Relaxed structures: LuAlNb2O8

One point defect at a time was put into LuAlNb2O8: O vacancy (site 8 of 8); Nb vacancy (5-fold site); O interstitial. The perfect cell has 36 atoms. Its lattice was held, and the atoms relaxed.

LuAlNb2O8 (P1), relaxed in HSE06:
36
Lattice="-2.0047 -3.8555 6.4853 4.3535 1.9278 6.5398 -6.3582 5.7833 -0.0545" pbc="T T T"
O -5.165 3.855 1.371
Nb -5.488 5.783 1.509
O -2.678 0.001 3.302
O -2.678 3.856 3.302
O 0.808 0 3.361
Nb -2.81 0 5.068
Nb -2.81 3.855 5.068
Al 0.91 0 5.212
Al -5.448 1.928 5.158
O -3.402 1.928 5.247
Al 0.91 3.855 5.212
O -3.402 5.783 5.247
O -4.999 0 5.391
O -7.345 1.928 5.44
O 1.359 1.928 5.445
O -4.999 3.855 5.391
O -0.986 0 5.494
O -0.986 3.855 5.494
O -5.573 1.928 7.236
O -2.834 0 7.325
O 0.785 0 7.29
O -2.834 3.856 7.325
O 0.785 3.855 7.29
O 3.524 1.928 7.38
Lu -4.899 0 7.689
Lu 1.459 1.928 7.744
Lu -4.899 3.855 7.689
O -0.812 -1.928 7.911
O -0.812 1.928 7.911
Nb -1.134 0 8.049
Nb -1.134 3.855 8.049
O -1.196 0 9.846
O -4.682 3.856 9.787
O -1.196 3.855 9.846
Nb 1.543 -1.928 11.608
O 0.952 0 11.787

LuAlNb2O8 (started in P1), relaxed in PBEsol (doubtful: it relaxed to a cell whose proportions differ from the given one's by over 8%):
{"group": "Cm", "cell": {"a": 12.725, "b": 3.863, "c": 6.749, "beta": 106.57}, "sites": [["Al", "2a", 0.1984, 0, 0.8013], ["Lu", "2a", 0.3013, 0.5, 0.1907], ["Nb", "2a", 0.1053, 0, 0.2342], ["Nb", "2a", 0.4019, 0.5, 0.7857], ["O", "2a", 0.0568, 0, 0.8525], ["O", "2a", 0.1274, 0.5, 0.214], ["O", "2a", 0.1453, 0, 0.5149], ["O", "2a", 0.2382, 0.5, 0.8351], ["O", "2a", 0.2401, 0, 0.1192], ["O", "2a", 0.36, 0, 0.8113], ["O", "2a", 0.3722, 0.5, 0.5105], ["O", "2a", 0.4532, 0.5, 0.1305]]}

LuAlNb2O8 (P1), relaxed in r2SCAN:
36
Lattice="-2.0077 -3.8644 6.4881 4.3554 1.9322 6.5412 -6.3631 5.7966 -0.0531" pbc="T T T"
O -5.166 3.865 1.362
Nb -5.489 5.797 1.507
O -2.681 -0.002 3.291
O -2.681 3.863 3.291
O 0.813 0 3.371
Nb -2.819 0.001 5.071
Nb -2.819 3.865 5.071
Al 0.91 0 5.223
Al -5.453 1.933 5.17
Al 0.91 3.865 5.223
O -3.412 1.932 5.251
O -3.412 5.797 5.251
O -5.016 0 5.393
O 1.347 1.932 5.446
O -5.016 3.865 5.393
O -0.984 0.001 5.507
O -7.347 1.933 5.453
O -0.984 3.865 5.507
O -5.561 1.932 7.234
O -2.848 -0.001 7.331
O 0.802 0 7.287
O -2.848 3.864 7.331
O 0.802 3.865 7.287
O 3.515 1.931 7.384
Lu -4.906 0 7.692
Lu 1.457 1.932 7.746
Lu -4.906 3.865 7.692
O -0.81 -1.932 7.903
O -0.81 1.932 7.903
Nb -1.134 0 8.049
Nb -1.134 3.865 8.049
O -4.689 3.863 9.779
O -1.195 0 9.86
O -1.195 3.865 9.86
Nb 1.536 -1.932 11.612
O 0.943 0 11.792

LuAlNb2O8 (started in P1), relaxed in r2SCAN+D3(BJ):
{"group": "Cm", "cell": {"a": 12.7, "b": 3.858, "c": 6.767, "beta": 106.61}, "sites": [["Al", "2a", 0.198, 0, 0.8019], ["Lu", "2a", 0.3018, 0.5, 0.1893], ["Nb", "2a", 0.1059, 0, 0.2381], ["Nb", "2a", 0.4021, 0.5, 0.7835], ["O", "2a", 0.0568, 0, 0.8492], ["O", "2a", 0.1277, 0.5, 0.2156], ["O", "2a", 0.1454, 0, 0.5174], ["O", "2a", 0.2375, 0.5, 0.835], ["O", "2a", 0.2397, 0, 0.1192], ["O", "2a", 0.3599, 0, 0.8114], ["O", "2a", 0.3712, 0.5, 0.5092], ["O", "2a", 0.454, 0.5, 0.1303]]}

A neutral O vacancy (site 8 of 8) in LuAlNb2O8 (P1), 36-atom cell, relaxed in HSE06:
35
Lattice="-2.0047 -3.8555 6.4853 4.3535 1.9278 6.5398 -6.3582 5.7833 -0.0545" pbc="T T T"
O -5.209 3.902 1.321
Nb -5.594 5.78 1.708
O -2.564 -0.193 3.346
O -2.658 4.039 3.267
O 0.754 -0.084 3.555
Al -5.654 1.954 4.895
Nb -2.778 3.836 5.024
Nb -2.757 0.017 5.104
O -2.742 1.935 5.065
Al 0.888 3.684 5.196
Al 0.888 0.104 5.341
O -3.509 5.791 5.294
O -4.879 3.497 5.445
O -4.854 0.435 5.457
O 1.24 1.912 5.49
O -0.93 3.996 5.553
O -0.958 -0.159 5.656
O 0.848 -0.067 7.325
O 3.482 1.976 7.306
O -2.875 3.794 7.258
O 0.844 3.917 7.285
O -2.869 0.029 7.357
Lu -4.993 0.157 7.641
Lu -4.975 3.698 7.684
O -0.788 1.917 7.844
Lu 1.462 1.931 7.833
Nb -1.126 3.88 7.863
O -0.838 -1.962 7.987
Nb -1.141 -0.018 8.035
O -1.209 3.864 9.676
O -4.793 3.853 9.799
O -1.22 0.033 9.853
Nb 1.479 -1.933 11.634
O 0.79 0.008 11.79
O -3.029 3.875 11.893

A neutral O vacancy (site 8 of 8) in LuAlNb2O8 (P1), 36-atom cell, relaxed in PBEsol (doubtful: it relaxed to a cell whose proportions differ from the given one's by over 8%):
35
Lattice="-1.9927 -3.8633 6.4486 4.3696 1.9316 6.5158 -6.3623 5.7949 -0.0672" pbc="T T T"
O -5.193 3.911 1.28
Nb -5.566 5.795 1.612
O -2.551 0.019 3.308
O -2.674 3.859 3.252
O 0.797 -0.037 3.479
Al -5.429 1.932 4.949
Nb -2.824 3.864 5.036
Nb -2.794 -0.004 5.082
O -3.382 1.928 5.187
Al 0.952 3.835 5.201
O -3.402 5.779 5.231
Al 0.938 0.023 5.294
O -7.276 1.933 5.346
O -5 0.069 5.36
O -5.006 3.789 5.385
O 1.352 1.932 5.455
O -0.972 3.874 5.517
O -0.969 -0.023 5.603
O 0.867 3.917 7.242
O -2.873 0.047 7.317
O 0.873 -0.05 7.309
O 3.498 1.956 7.28
O -2.878 3.806 7.257
Lu -4.966 0.129 7.61
Lu -4.959 3.727 7.634
O -0.782 1.929 7.808
Lu 1.466 1.943 7.754
O -0.817 -1.969 7.869
Nb -1.104 3.88 7.852
Nb -1.113 -0.012 7.973
O -4.71 3.851 9.719
O -1.116 3.878 9.674
O -1.151 0.017 9.796
Nb 1.598 -1.938 11.583
O 0.966 0.015 11.713

A neutral O vacancy (site 8 of 8) in LuAlNb2O8 (P1), 36-atom cell, relaxed in r2SCAN:
35
Lattice="-2.0077 -3.8644 6.4881 4.3554 1.9322 6.5412 -6.3631 5.7966 -0.0531" pbc="T T T"
O -5.211 3.918 1.314
Nb -5.603 5.793 1.708
O -2.558 -0.212 3.332
O -2.669 4.059 3.252
O 0.752 -0.09 3.566
Al -5.66 1.948 4.903
Nb -2.788 3.844 5.024
Nb -2.758 0.006 5.104
O -2.743 1.932 5.054
Al 0.89 3.711 5.212
Al 0.885 0.113 5.349
O -3.522 5.804 5.297
O -4.871 0.416 5.455
O 1.227 1.924 5.492
O -4.887 3.49 5.455
O -0.932 4.017 5.555
O -0.951 -0.172 5.663
O 0.864 -0.066 7.328
O 3.468 1.991 7.313
O -2.889 3.801 7.262
O 0.86 3.932 7.281
O -2.881 0.033 7.36
Lu -4.996 0.161 7.641
Lu -4.98 3.708 7.685
O -0.793 1.925 7.833
Lu 1.453 1.939 7.837
Nb -1.127 3.894 7.863
O -0.839 -1.968 7.993
Nb -1.139 -0.017 8.043
O -1.205 3.872 9.689
O -4.788 3.862 9.791
O -1.214 0.047 9.872
Nb 1.475 -1.939 11.639
O 0.794 0.005 11.794
O -3.027 3.877 11.921

A neutral O vacancy (site 8 of 8) in LuAlNb2O8 (P1), 36-atom cell, relaxed in r2SCAN+D3(BJ):
35
Lattice="-1.996 -3.8575 6.4664 4.3536 1.9288 6.5266 -6.3497 5.7863 -0.0601" pbc="T T T"
O -5.21 3.906 1.29
Nb -5.595 5.776 1.694
O -2.642 4.088 3.227
O -2.527 -0.235 3.321
O 0.762 -0.104 3.556
Al -5.644 1.975 4.888
O -2.736 1.94 5.004
Nb -2.767 3.85 4.995
Nb -2.751 0.013 5.085
Al 0.89 3.674 5.191
Al 0.901 0.073 5.34
O -3.49 5.798 5.284
O -4.846 0.449 5.437
O -7.359 1.96 5.38
O -4.885 3.531 5.42
O 1.232 1.9 5.478
O -0.917 4.007 5.534
O -0.945 -0.171 5.654
O -2.877 3.773 7.227
O 0.874 -0.078 7.313
O -2.873 0.025 7.33
O 3.459 2.004 7.3
O 0.862 3.916 7.267
Lu -4.986 0.157 7.604
Lu -4.959 3.69 7.669
O -0.79 1.915 7.813
Lu 1.45 1.926 7.822
Nb -1.121 3.881 7.839
O -0.827 -1.972 7.974
Nb -1.132 -0.027 8.011
O -1.202 3.876 9.663
O -1.205 0.037 9.841
O -4.74 3.87 9.761
Nb 1.486 -1.928 11.614
O 0.791 0.01 11.76

A neutral Nb vacancy (5-fold site) in LuAlNb2O8 (P1), 36-atom cell, spin-polarized, relaxed in HSE06:
35
Lattice="-2.0047 -3.8555 6.4853 4.3535 1.9278 6.5398 -6.3582 5.7833 -0.0545" pbc="T T T"
Lu -3.124 3.989 1.263
O -5.236 3.6 1.643
O -2.537 3.92 3.303
O -2.411 0.019 3.378
O -5.181 5.463 3.606
Nb -2.921 3.889 5.029
Nb -2.911 0.015 5.082
O -3.412 1.942 5.098
Al -5.395 1.941 5.156
O -5.05 3.875 5.222
O -3.53 5.766 5.2
O -5.02 0.004 5.275
Al 0.892 3.87 5.276
O 1.275 1.951 5.398
Al 0.878 0.06 5.46
O -1.043 3.876 5.624
O -1.014 0.011 5.712
O 3.576 1.874 7.039
O -5.48 1.988 6.951
O -2.974 3.784 7.217
O 0.875 3.869 7.184
O -2.97 0.043 7.252
O 0.89 0.007 7.304
Nb -1.181 3.825 7.742
Nb -1.19 0.042 7.845
Lu 1.646 1.967 7.84
Lu -5.057 3.756 7.907
O -0.68 1.926 8.076
O -0.836 -1.64 8.374
O -1.135 3.767 9.79
O -1.321 0.107 9.881
O -4.454 3.6 9.863
O 0.88 0.031 11.63
Nb 1.402 -1.888 11.693
O -2.931 3.932 11.685

A neutral Nb vacancy (5-fold site) in LuAlNb2O8 (P1), 36-atom cell, spin-polarized, relaxed in PBEsol (doubtful: it relaxed to a cell whose proportions differ from the given one's by over 8%):
35
Lattice="-1.9927 -3.8633 6.4486 4.3696 1.9316 6.5158 -6.3623 5.7949 -0.0672" pbc="T T T"
Lu -3.133 4.003 1.276
O -5.259 3.691 1.641
O -2.428 0.042 3.324
O -2.506 3.904 3.279
O -4.982 5.491 3.638
Al -5.404 1.941 5.033
Nb -2.903 3.9 5.019
Nb -2.866 0.035 5.057
O -3.41 1.95 5.082
O -5.017 -0.008 5.207
Al 0.916 3.867 5.23
O -5.03 3.883 5.265
O -3.46 5.791 5.266
Al 0.893 0.109 5.423
O 1.29 1.979 5.408
O -1.033 3.905 5.608
O -1.004 0.032 5.671
O -5.552 1.953 6.849
O 3.562 1.777 7.066
O -2.981 0.087 7.245
O -2.979 3.758 7.236
O 0.894 3.915 7.171
O 0.879 0.009 7.301
Nb -1.175 3.832 7.746
Lu 1.616 1.977 7.78
Lu -5.099 3.748 7.758
Nb -1.206 0.036 7.884
O -0.674 1.941 7.972
O -0.866 -1.754 8.196
O -4.66 3.483 9.749
O -1.054 3.837 9.687
O -1.237 0.061 9.82
O -2.906 3.979 11.515
O 0.969 0.034 11.622
Nb 1.555 -1.854 11.667

A neutral Nb vacancy (5-fold site) in LuAlNb2O8 (P1), 36-atom cell, spin-polarized, relaxed in r2SCAN:
35
Lattice="-2.0077 -3.8644 6.4881 4.3554 1.9322 6.5412 -6.3631 5.7966 -0.0531" pbc="T T T"
Lu -3.134 4.005 1.268
O -5.246 3.644 1.664
O -2.531 3.924 3.291
O -2.426 0.025 3.352
O -5.104 5.53 3.618
Nb -2.919 3.895 5.03
Nb -2.903 0.019 5.075
Al -5.41 1.947 5.132
O -3.422 1.946 5.103
O -3.516 5.783 5.24
O -5.041 0.001 5.264
O -5.06 3.882 5.252
Al 0.89 3.873 5.269
Al 0.874 0.063 5.449
O 1.271 1.961 5.416
O -1.041 3.889 5.627
O -1.017 0.01 5.706
O -5.512 1.986 6.937
O 3.575 1.851 7.066
O -2.987 3.786 7.24
O 0.88 3.893 7.193
O 0.882 0 7.313
O -2.988 0.057 7.269
Lu 1.63 1.969 7.823
Nb -1.188 3.84 7.77
Nb -1.207 0.04 7.884
Lu -5.077 3.757 7.887
O -0.683 1.934 8.064
O -0.853 -1.693 8.362
O -4.497 3.561 9.845
O -1.119 3.794 9.786
O -1.297 0.081 9.882
O 0.89 0.03 11.644
Nb 1.436 -1.882 11.705
O -2.933 3.955 11.667

A neutral Nb vacancy (5-fold site) in LuAlNb2O8 (P1), 36-atom cell, spin-polarized, relaxed in r2SCAN+D3(BJ):
35
Lattice="-1.996 -3.8575 6.4664 4.3536 1.9288 6.5266 -6.3497 5.7863 -0.0601" pbc="T T T"
Lu -3.134 4.001 1.263
O -5.246 3.643 1.661
O -2.401 0.028 3.338
O -2.508 3.92 3.274
O -5.079 5.533 3.586
Nb -2.904 3.889 5.011
Nb -2.891 0.018 5.056
Al -5.392 1.947 5.108
O -3.408 1.944 5.082
O -5.027 0.003 5.241
O -5.045 3.88 5.223
O -3.5 5.774 5.222
Al 0.893 3.866 5.254
Al 0.879 0.057 5.43
O 1.273 1.955 5.403
O -1.029 3.885 5.61
O -1.007 0.003 5.687
O -5.502 1.986 6.909
O 3.581 1.85 7.054
O -2.979 0.056 7.242
O -2.978 3.776 7.214
O 0.884 3.888 7.177
O 0.886 -0.004 7.296
Nb -1.181 3.831 7.749
Lu 1.634 1.964 7.803
Nb -1.2 0.035 7.859
Lu -5.062 3.748 7.866
O -0.678 1.927 8.039
O -0.851 -1.698 8.346
O -4.458 3.542 9.811
O -1.1 3.79 9.754
O -1.286 0.079 9.853
O 0.9 0.029 11.604
O -2.91 3.956 11.628
Nb 1.45 -1.88 11.673

A neutral O interstitial in LuAlNb2O8 (P1), 36-atom cell, relaxed in HSE06:
37
Lattice="-2.0047 -3.8555 6.4853 4.3535 1.9278 6.5398 -6.3582 5.7833 -0.0545" pbc="T T T"
O -0.785 -0.029 0.865
O -5.121 3.802 1.419
Nb -5.448 5.74 1.535
O -2.665 -0.06 3.322
O -2.429 3.075 3.281
O -2.421 4.538 3.278
O 0.852 -0.036 3.384
Nb -2.765 -0.051 5.092
Nb -2.766 3.808 5.091
Al 0.96 -0.02 5.236
Al -5.405 1.853 5.175
Al 0.96 3.795 5.227
O -3.391 1.845 5.325
O -3.385 5.765 5.325
O -4.978 -0.073 5.42
O -7.308 1.873 5.425
O -4.92 3.808 5.369
O -0.94 -0.048 5.501
O 1.381 1.891 5.462
O -0.966 3.805 5.508
O -5.555 1.882 7.212
O -2.793 -0.089 7.337
O 0.822 -0.052 7.307
O -2.795 3.814 7.26
O 0.797 3.796 7.293
Lu -4.869 -0.05 7.682
Lu -4.857 3.798 7.692
Lu 1.501 1.878 7.764
O -0.76 -1.979 7.928
O -0.788 1.875 7.916
Nb -1.101 -0.057 8.07
Nb -1.097 3.797 8.054
O -4.658 3.803 9.789
O -1.169 3.784 9.849
O -1.161 -0.05 9.865
Nb 1.584 -1.979 11.616
O 0.989 -0.055 11.804

A neutral O interstitial in LuAlNb2O8 (P1), 36-atom cell, relaxed in PBEsol (doubtful: it relaxed to a cell whose proportions differ from the given one's by over 8%):
37
Lattice="-1.9927 -3.8633 6.4486 4.3696 1.9316 6.5158 -6.3623 5.7949 -0.0672" pbc="T T T"
O -5.124 3.81 1.383
Nb -5.451 5.752 1.48
O -2.639 -0.067 3.293
O -2.368 3.073 3.264
O -2.362 4.557 3.26
O 0.862 -0.034 3.36
Nb -2.771 -0.053 5.078
Al -5.395 1.851 5.139
Nb -2.775 3.816 5.065
Al 0.972 -0.017 5.213
Al 0.967 3.806 5.213
O -3.388 1.847 5.281
O -4.913 3.814 5.321
O -3.386 5.779 5.282
O -4.977 -0.071 5.392
O -7.302 1.875 5.429
O 1.386 1.896 5.433
O -0.932 -0.048 5.507
O -0.952 3.817 5.534
O -5.519 1.887 7.169
O -2.811 3.821 7.212
O -2.808 -0.091 7.297
O 0.858 -0.053 7.262
O 0.84 3.803 7.265
O 3.557 1.904 7.372
Lu -4.871 -0.05 7.659
Lu 1.502 1.879 7.737
Lu -4.859 3.807 7.654
O -0.775 1.876 7.847
O -0.748 -1.981 7.861
Nb -1.088 -0.056 7.996
Nb -1.082 3.804 7.971
O -4.609 3.815 9.723
O -1.141 -0.047 9.809
O -1.148 3.787 9.789
Nb 1.595 -1.981 11.577
O 1.003 -0.055 11.745

A neutral O interstitial in LuAlNb2O8 (P1), 36-atom cell, relaxed in r2SCAN:
37
Lattice="-2.0077 -3.8644 6.4881 4.3554 1.9322 6.5412 -6.3631 5.7966 -0.0531" pbc="T T T"
O -0.797 -0.029 0.866
O -5.121 3.812 1.416
Nb -5.45 5.754 1.533
O -2.674 -0.055 3.31
O -2.414 3.071 3.275
O -2.406 4.561 3.272
O 0.856 -0.032 3.394
Nb -2.774 -0.052 5.095
Nb -2.776 3.817 5.09
Al 0.957 -0.018 5.245
Al -5.411 1.853 5.183
Al 0.954 3.805 5.24
O -3.4 1.849 5.326
O -3.395 5.779 5.328
O -4.996 -0.072 5.428
O -7.31 1.877 5.439
O -4.934 3.817 5.367
O -0.939 -0.049 5.509
O 1.368 1.896 5.463
O -0.962 3.815 5.531
O -5.543 1.887 7.214
O -2.808 -0.091 7.342
O 0.837 -0.053 7.303
O -2.81 3.823 7.265
O 0.817 3.805 7.296
Lu -4.876 -0.05 7.693
Lu -4.864 3.807 7.694
Lu 1.499 1.881 7.765
O -0.76 -1.982 7.918
O -0.787 1.877 7.905
Nb -1.103 -0.056 8.072
Nb -1.097 3.805 8.05
O -4.663 3.806 9.779
O -1.166 -0.049 9.881
O -1.168 3.788 9.861
Nb 1.578 -1.983 11.62
O 0.98 -0.055 11.806

A neutral O interstitial in LuAlNb2O8 (P1), 36-atom cell, relaxed in r2SCAN+D3(BJ):
37
Lattice="-1.996 -3.8575 6.4664 4.3536 1.9288 6.5266 -6.3497 5.7863 -0.0601" pbc="T T T"
O -5.115 3.805 1.405
Nb -5.443 5.744 1.516
O -2.651 -0.057 3.296
O -2.378 3.063 3.263
O -2.37 4.555 3.26
O 0.856 -0.032 3.384
Nb -2.763 -0.051 5.079
Nb -2.765 3.81 5.071
Al 0.96 -0.019 5.23
Al -5.394 1.85 5.163
Al 0.957 3.8 5.227
O -3.387 1.848 5.305
O -4.919 3.809 5.341
O -3.383 5.768 5.304
O -4.981 -0.071 5.406
O -7.288 1.873 5.426
O 1.369 1.892 5.444
O -0.93 -0.049 5.499
O -0.952 3.81 5.525
O -5.522 1.883 7.188
O -2.803 3.818 7.237
O -2.801 -0.093 7.314
O 0.843 -0.053 7.281
O 0.824 3.798 7.277
O 3.552 1.9 7.386
Lu -4.861 -0.05 7.673
Lu 1.499 1.877 7.745
Lu -4.85 3.801 7.668
O -0.755 -1.978 7.891
O -0.784 1.873 7.874
Nb -1.097 -0.056 8.042
Nb -1.091 3.798 8.02
O -4.624 3.801 9.744
O -1.156 3.78 9.831
O -1.154 -0.047 9.85
Nb 1.586 -1.979 11.588
O 0.99 -0.055 11.771
